Relaxed structures: Pb3SSeTe

One point defect at a time was put into Pb3SSeTe: Te vacancy (site 1 of 2); Pb-on-Te antisite (site 1 of 2); Te vacancy (site 2 of 2). The perfect cell has 36 atoms. Its lattice was held, and the atoms relaxed.

Pb3SSeTe (P3m1), relaxed in r2SCAN:
{"group": "P3m1", "cell": {"a": 4.404, "c": 21.553}, "sites": [["Pb", "1a", 0, 0, 0.0085], ["Pb", "1a", 0, 0, 0.4876], ["Pb", "1b", "1/3", "2/3", 0.1721], ["Pb", "1b", "1/3", "2/3", 0.6727], ["Pb", "1c", "2/3", "1/3", 0.3362], ["Pb", "1c", "2/3", "1/3", 0.8236], ["S", "1a", 0, 0, 0.7479], ["S", "1b", "1/3", "2/3", 0.412], ["Se", "1a", 0, 0, 0.2538], ["Se", "1c", "2/3", "1/3", 0.0897], ["Te", "1b", "1/3", "2/3", 0.9158], ["Te", "1c", "2/3", "1/3", 0.58]]}

Pb3SSeTe (P3m1), relaxed in PBEsol:
{"group": "P3m1", "cell": {"a": 4.346, "c": 21.287}, "sites": [["Pb", "1a", 0, 0, 0.0086], ["Pb", "1a", 0, 0, 0.4873], ["Pb", "1b", "1/3", "2/3", 0.1723], ["Pb", "1b", "1/3", "2/3", 0.6729], ["Pb", "1c", "2/3", "1/3", 0.3364], ["Pb", "1c", "2/3", "1/3", 0.8232], ["S", "1a", 0, 0, 0.7479], ["S", "1b", "1/3", "2/3", 0.4121], ["Se", "1a", 0, 0, 0.2539], ["Se", "1c", "2/3", "1/3", 0.0897], ["Te", "1b", "1/3", "2/3", 0.9157], ["Te", "1c", "2/3", "1/3", 0.58]]}

A neutral Te vacancy (site 1 of 2) in Pb3SSeTe (P3m1), 36-atom cell, relaxed in r2SCAN:
{"group": "P31m", "cell": {"a": 7.628, "c": 21.553}, "sites": [["Pb", "1a", 0, 0, 0.3336], ["Pb", "1a", 0, 0, 0.8313], ["Pb", "2b", "1/3", "2/3", 0.3257], ["Pb", "2b", "1/3", "2/3", 0.8308], ["Pb", "3c", 0, 0.281, 0.995], ["Pb", "3c", 0, 0.3306, 0.5145], ["Pb", "3c", 0, 0.6544, 0.1734], ["Pb", "3c", 0, 0.6635, 0.6666], ["S", "1a", 0, 0, 0.5849], ["S", "2b", "1/3", "2/3", 0.5875], ["S", "3c", 0, 0.3605, 0.2477], ["Se", "3c", 0, 0.3399, 0.7459], ["Se", "3c", 0, 0.6713, 0.91], ["Te", "2b", "1/3", "2/3", 0.0816], ["Te", "3c", 0, 0.6707, 0.4185]]}

A neutral Te vacancy (site 1 of 2) in Pb3SSeTe (P3m1), 36-atom cell, relaxed in PBEsol:
{"group": "P31m", "cell": {"a": 7.527, "c": 21.287}, "sites": [["Pb", "1a", 0, 0, 0.3276], ["Pb", "1a", 0, 0, 0.8326], ["Pb", "2b", "1/3", "2/3", 0.3265], ["Pb", "2b", "1/3", "2/3", 0.83], ["Pb", "3c", 0, 0.2929, 0.9952], ["Pb", "3c", 0, 0.3336, 0.5138], ["Pb", "3c", 0, 0.658, 0.174], ["Pb", "3c", 0, 0.666, 0.6659], ["S", "1a", 0, 0, 0.5866], ["S", "2b", "1/3", "2/3", 0.587], ["S", "3c", 0, 0.3475, 0.2478], ["Se", "3c", 0, 0.3344, 0.7465], ["Se", "3c", 0, 0.6597, 0.912], ["Te", "2b", "1/3", "2/3", 0.0808], ["Te", "3c", 0, 0.6695, 0.418]]}

A neutral Pb-on-Te antisite (site 1 of 2) in Pb3SSeTe (P3m1), 36-atom cell, spin-polarized, relaxed in r2SCAN:
{"group": "P31m", "cell": {"a": 7.628, "c": 21.553}, "sites": [["Pb", "1a", 0, 0, 0.0833], ["Pb", "1a", 0, 0, 0.328], ["Pb", "1a", 0, 0, 0.8278], ["Pb", "2b", "1/3", "2/3", 0.3286], ["Pb", "2b", "1/3", "2/3", 0.8267], ["Pb", "3c", 0, 0.3307, 0.9898], ["Pb", "3c", 0, 0.3336, 0.5128], ["Pb", "3c", 0, 0.6668, 0.6637], ["Pb", "3c", 0, 0.671, 0.1788], ["S", "1a", 0, 0, 0.5878], ["S", "2b", "1/3", "2/3", 0.5878], ["S", "3c", 0, 0.3349, 0.2535], ["Se", "3c", 0, 0.3329, 0.7453], ["Se", "3c", 0, 0.6653, 0.9085], ["Te", "2b", "1/3", "2/3", 0.0842], ["Te", "3c", 0, 0.6672, 0.4205]]}

A neutral Pb-on-Te antisite (site 1 of 2) in Pb3SSeTe (P3m1), 36-atom cell, spin-polarized, relaxed in PBEsol (doubtful):
{"group": "P31m", "cell": {"a": 7.527, "c": 21.287}, "sites": [["Pb", "1a", 0, 0, 0.0837], ["Pb", "1a", 0, 0, 0.3272], ["Pb", "1a", 0, 0, 0.8283], ["Pb", "2b", "1/3", "2/3", 0.328], ["Pb", "2b", "1/3", "2/3", 0.8268], ["Pb", "3c", 0, 0.3289, 0.9906], ["Pb", "3c", 0, 0.334, 0.513], ["Pb", "3c", 0, 0.6663, 0.6635], ["Pb", "3c", 0, 0.6725, 0.1784], ["S", "1a", 0, 0, 0.5877], ["S", "2b", "1/3", "2/3", 0.5876], ["S", "3c", 0, 0.3396, 0.2534], ["Se", "3c", 0, 0.3303, 0.7452], ["Se", "3c", 0, 0.6608, 0.9086], ["Te", "2b", "1/3", "2/3", 0.0844], ["Te", "3c", 0, 0.6688, 0.4204]]}

A neutral Te vacancy (site 2 of 2) in Pb3SSeTe (P3m1), 36-atom cell, relaxed in r2SCAN:
{"group": "P31m", "cell": {"a": 7.628, "c": 21.553}, "sites": [["Pb", "1a", 0, 0, 0.1747], ["Pb", "1a", 0, 0, 0.6697], ["Pb", "2b", "1/3", "2/3", 0.1808], ["Pb", "2b", "1/3", "2/3", 0.6621], ["Pb", "3c", 0, 0.2757, 0.3307], ["Pb", "3c", 0, 0.3314, 0.8298], ["Pb", "3c", 0, 0.6564, 0.5091], ["Pb", "3c", 0, 0.6655, 0.9937], ["S", "3c", 0, 0.3681, 0.5844], ["S", "3c", 0, 0.6814, 0.2509], ["Se", "1a", 0, 0, 0.9074], ["Se", "2b", "1/3", "2/3", 0.9106], ["Se", "3c", 0, 0.6793, 0.745], ["Te", "2b", "1/3", "2/3", 0.4189], ["Te", "3c", 0, 0.3409, 0.0843]]}

A neutral Te vacancy (site 2 of 2) in Pb3SSeTe (P3m1), 36-atom cell, relaxed in PBEsol (doubtful: this method may have relaxed the cell to another structure than the given one):
{"group": "P31m", "cell": {"a": 7.527, "c": 21.287}, "sites": [["Pb", "1a", 0, 0, 0.1785], ["Pb", "1a", 0, 0, 0.6627], ["Pb", "2b", "1/3", "2/3", 0.1791], ["Pb", "2b", "1/3", "2/3", 0.6613], ["Pb", "3c", 0, 0.319, 0.3304], ["Pb", "3c", 0, 0.3338, 0.8272], ["Pb", "3c", 0, 0.6657, 0.9921], ["Pb", "3c", 0, 0.6796, 0.5096], ["S", "3c", 0, 0.3473, 0.5841], ["S", "3c", 0, 0.6539, 0.2558], ["Se", "1a", 0, 0, 0.9101], ["Se", "2b", "1/3", "2/3", 0.9101], ["Se", "3c", 0, 0.6697, 0.7443], ["Te", "2b", "1/3", "2/3", 0.4199], ["Te", "3c", 0, 0.3316, 0.0859]]}
